Mg4ZnSSe4 (R3m)

This crystal was derived from Cd4ZnSSe4 (R3m; itself made from CdSe by substitution) by replacing Cd by Mg.

Structure relaxed by r2SCAN in our DFT code. Also run on that structure: the hybrid HSE06 (VASP) and PBEsol+U (VASP; U = 7.5 eV on Zn d). Relaxed separately: PBEsol (our DFT code).

Computing times, on virtual CPUs of a shared AMD EPYC server
Method | k-points | One run
r2SCAN (our DFT code) | 7×7×7 | 2 min on 1 CPU
PBEsol (our DFT code) | 7×7×7 | 83 s on 1 CPU
PBEsol+U (VASP) | 7×7×7 | not given
SCAN (VASP) | 7×7×7 | not given
SCAN+rVV10 (VASP) | 7×7×7 | not given
PBE0 (VASP) | 4×4×4 | not given
HSE06 (VASP) | 4×4×4 | not given
One run is the wall time to compute the 10-atom cell from scratch, at fixed geometry with those k-points, plus any analysis of its bands, orbitals and charges, which differs between methods.

The formation energy's elemental references include the S8 molecule.

The crystal is trigonal (R3m). Its primitive cell in POSCAR format:
Mg4ZnSSe4
1.0
2.0607 3.5692 0
-2.0607 3.5692 0
0 -2.3795 16.8705
S Zn Se Mg
1 1 4 4
Direct
0.0513 0.0513 0.1539
0.799 0.799 0.3969
0.6515 0.6515 0.9544
0.2493 0.2493 0.7478
0.8474 0.8474 0.5423
0.4503 0.4503 0.3509
0.0029 0.0029 0.0086
0.6006 0.6006 0.8019
0.1984 0.1984 0.5952
0.3994 0.3994 0.1981

Zn has 4 Se at 2.45 to 2.50 Å.

Property | Method and value
Band gap (eV) | r2SCAN gives 2.58, HSE06 gives 3.06, PBEsol gives 1.90, PBEsol+U gives 2.09
Formation energy (eV/atom) | r2SCAN gives −1.370, PBEsol gives −1.133
Volume per atom (Å³) | r2SCAN gives 24.82, PBEsol gives 24.62
Mean static permittivity | PBEsol gives 7.8
Harmonic-mean electron mass (m_e) | r2SCAN gives 0.203, PBEsol gives 0.168
Harmonic-mean hole mass (m_e) | r2SCAN gives 0.52, PBEsol gives 0.45

In r2SCAN the gap is direct; the valence edge is mainly Se p; the conduction edge is mainly Zn s and Se s. Local-orbital PBEsol in the program CP2K has no result, as it failed a test of convergence.

At 0 K, r2SCAN finds no imaginary vibration at the zone centre.